Relaxed structures: AlAs

Biaxial strain was applied to AlAs in the (001) plane. Positive strain is tensile. The atoms and the rest of the lattice relaxed, so that the only stress is the imposed one.

AlAs (F-43m), relaxed in SG4 (VASP):
{"group": "F-43m", "cell": {"a": 5.666}, "sites": [["Al", "4a", 0, 0, 0], ["As", "4c", 0.25, 0.25, 0.25]]}

AlAs (F-43m), -1.5% biaxial strain in the (001) plane, relaxed in r2SCAN (VASP):
{"group": "I-4m2", "cell": {"a": 3.954, "c": 5.756}, "sites": [["Al", "2a", 0, 0, 0], ["As", "2d", 0, 0.5, 0.75]]}

AlAs (F-43m), -1.5% biaxial strain in the (001) plane, relaxed in PBEsol (VASP):
{"group": "I-4m2", "cell": {"a": 3.957, "c": 5.766}, "sites": [["Al", "2a", 0, 0, 0], ["As", "2d", 0, 0.5, 0.75]]}

AlAs (F-43m), -1.5% biaxial strain in the (001) plane, relaxed in SG4 (VASP):
{"group": "I-4m2", "cell": {"a": 3.947, "c": 5.754}, "sites": [["Al", "2a", 0, 0, 0], ["As", "2d", 0, 0.5, 0.75]]}

AlAs (F-43m), -1.5% biaxial strain in the (001) plane, relaxed in LDA (GPAW):
{"group": "I-4m2", "cell": {"a": 3.926, "c": 5.721}, "sites": [["Al", "2a", 0, 0, 0], ["As", "2d", 0, 0.5, 0.75]]}

AlAs (F-43m), -0.75% biaxial strain in the (001) plane, relaxed in r2SCAN (VASP):
{"group": "I-4m2", "cell": {"a": 3.984, "c": 5.717}, "sites": [["Al", "2a", 0, 0, 0], ["As", "2d", 0, 0.5, 0.75]]}

AlAs (F-43m), -0.75% biaxial strain in the (001) plane, relaxed in PBEsol (VASP):
{"group": "I-4m2", "cell": {"a": 3.987, "c": 5.724}, "sites": [["Al", "2a", 0, 0, 0], ["As", "2d", 0, 0.5, 0.75]]}

AlAs (F-43m), -0.75% biaxial strain in the (001) plane, relaxed in SG4 (VASP):
{"group": "I-4m2", "cell": {"a": 3.977, "c": 5.71}, "sites": [["Al", "2a", 0, 0, 0], ["As", "2d", 0, 0.5, 0.75]]}

AlAs (F-43m), -0.75% biaxial strain in the (001) plane, relaxed in LDA (GPAW):
{"group": "I-4m2", "cell": {"a": 3.956, "c": 5.679}, "sites": [["Al", "2a", 0, 0, 0], ["As", "2d", 0, 0.5, 0.75]]}

AlAs (F-43m), +0.75% biaxial strain in the (001) plane, relaxed in r2SCAN (VASP):
{"group": "I-4m2", "cell": {"a": 4.044, "c": 5.636}, "sites": [["Al", "2a", 0, 0, 0], ["As", "2c", 0, 0.5, 0.25]]}

AlAs (F-43m), +0.75% biaxial strain in the (001) plane, relaxed in SG4 (VASP):
{"group": "I-4m2", "cell": {"a": 4.037, "c": 5.621}, "sites": [["Al", "2a", 0, 0, 0], ["As", "2d", 0, 0.5, 0.75]]}

AlAs (F-43m), +0.75% biaxial strain in the (001) plane, relaxed in LDA (GPAW):
{"group": "I-4m2", "cell": {"a": 4.015, "c": 5.593}, "sites": [["Al", "2a", 0, 0, 0], ["As", "2d", 0, 0.5, 0.75]]}

AlAs (F-43m), +1.5% biaxial strain in the (001) plane, relaxed in r2SCAN (VASP):
{"group": "I-4m2", "cell": {"a": 4.074, "c": 5.594}, "sites": [["Al", "2a", 0, 0, 0], ["As", "2d", 0, 0.5, 0.75]]}

AlAs (F-43m), +1.5% biaxial strain in the (001) plane, relaxed in SG4 (VASP):
{"group": "I-4m2", "cell": {"a": 4.067, "c": 5.575}, "sites": [["Al", "2a", 0, 0, 0], ["As", "2d", 0, 0.5, 0.75]]}

AlAs (F-43m), +1.5% biaxial strain in the (001) plane, relaxed in LDA (GPAW):
{"group": "I-4m2", "cell": {"a": 4.045, "c": 5.549}, "sites": [["Al", "2a", 0, 0, 0], ["As", "2d", 0, 0.5, 0.75]]}

AlAs (F-43m), +1.5% biaxial strain in the (001) plane, other dimensions held, relaxed in r2SCAN (VASP):
{"group": "I-4m2", "cell": {"a": 4.074, "c": 5.677}, "sites": [["Al", "2a", 0, 0, 0], ["As", "2d", 0, 0.5, 0.75]]}

AlAs (F-43m), +1.5% biaxial strain in the (001) plane, other dimensions held, relaxed in PBEsol (VASP):
{"group": "I-4m2", "cell": {"a": 4.078, "c": 5.681}, "sites": [["Al", "2a", 0, 0, 0], ["As", "2d", 0, 0.5, 0.75]]}

AlAs (F-43m), +1.5% biaxial strain in the (001) plane, other dimensions held, relaxed in SG4 (VASP):
{"group": "I-4m2", "cell": {"a": 4.067, "c": 5.666}, "sites": [["Al", "2a", 0, 0, 0], ["As", "2d", 0, 0.5, 0.75]]}

AlAs (F-43m), +1.5% biaxial strain in the (001) plane, other dimensions held, relaxed in LDA (GPAW):
{"group": "I-4m2", "cell": {"a": 4.045, "c": 5.636}, "sites": [["Al", "2a", 0, 0, 0], ["As", "2d", 0, 0.5, 0.75]]}
